Crystal record: BeZnTeSe (Pmc21)

BeZnTeSe was modelled from BeZnTe2 (Pmc21) by replacing 50% of the Te by Se in an ordered pattern.

Our DFT code relaxed the cell in r2SCAN, with our DFT code's soft PAW datasets, plane waves to 500 eV, Gaussian smearing of 0.02 eV. That geometry also served for G0W0@PBE (VASP). A copy was also relaxed with PBEsol (our DFT code).

Computing times, on virtual CPUs of a shared AMD EPYC server
Method | k-points | One run
r2SCAN (our DFT code) | 6×4×4 | 43 s on 1 CPU
PBEsol (our DFT code) | 6×4×4 | 34 s on 1 CPU
r2SCAN+D3(BJ)-ATM (our DFT code) | 6×4×4 | 55 s on 1 CPU
MN12-L (VASP) | 6×4×4 | not given
M06 (VASP) | 3×2×2 | not given
HSE06 (VASP) | 3×2×2 | not given
G0W0@PBE (VASP) | 4×2×2 | not given
evGW@r2SCAN (VASP) | 4×2×2 | not given
One run is the wall time to compute the 8-atom cell from scratch, at fixed geometry with those k-points, plus any analysis of its bands, orbitals and charges, which differs between methods.

The G0W0@PBE k-mesh misses a band edge, which was reached by a step of 0.18 eV along the r2SCAN bands. Spin-orbit coupling is left out of the properties listed below, though the crystal holds Te.

The crystal is orthorhombic (Pmc21). Its primitive cell in POSCAR format:
BeZnTeSe
1.0
3.9597 0 0
0 6.919 0
0 0 6.6002
Be Zn Se Te
2 2 2 2
Direct
0.5 0.3224 0.5158
0.5 0.6776 0.0158
0 0.1566 0.986
0 0.8434 0.486
0 0.1773 0.6137
0 0.8227 0.1137
0.5 0.3463 0.1452
0.5 0.6537 0.6452

Be has 2 Se at 2.31 and 2 Te at 2.45 Å; Zn has 2 Se at 2.46 and 2 Te at 2.60 Å.

At 0 K, r2SCAN finds no imaginary vibration at the zone centre. Its r2SCAN energy of mixing from BeZnTe2 and BeZnSe2 in the Pmc21 structure is +42 meV/atom.

Property | r2SCAN | G0W0@PBE | PBEsol
Band gap (eV) | 2.03 | 2.58 | 1.53
Formation energy (eV/atom) | −0.642 | n/a | −0.501
Volume per atom (Å³) | 22.60 | n/a | 22.07
Mean static permittivity | 9.1 | n/a | 9.6
Bulk modulus (GPa) | n/a | n/a | 62
Harmonic-mean electron mass (m_e) | 0.318 | n/a | 0.305

In r2SCAN the gap is indirect; the valence edge is mainly Te p. evGW@r2SCAN tends to overestimate gaps. The self-consistent evGW@r2SCAN in the program VASP gives a band gap of 3.05 eV.